Relaxed structures: AuNiSb2

In AuNiSb2, every Au atom was replaced by Cu, Zn or Ag. Each began in the structure of AuNiSb2, and the atoms and the lattice relaxed within its symmetry.

CuNiSb2 (P-3m1), relaxed in PBE (VASP):
{"group": "P-3m1", "cell": {"a": 4.106, "c": 5.149}, "sites": [["Cu", "1a", 0, 0, 0], ["Ni", "1b", 0, 0, 0.5], ["Sb", "2d", "1/3", "2/3", 0.2735]]}

ZnNiSb2 (P-3m1), held on the lattice of AuNiSb2, relaxed in PBE (VASP):
{"group": "P-3m1", "cell": {"a": 4.209, "c": 5.448}, "sites": [["Ni", "1b", 0, 0, 0.5], ["Sb", "2d", "1/3", "2/3", 0.295], ["Zn", "1a", 0, 0, 0]]}
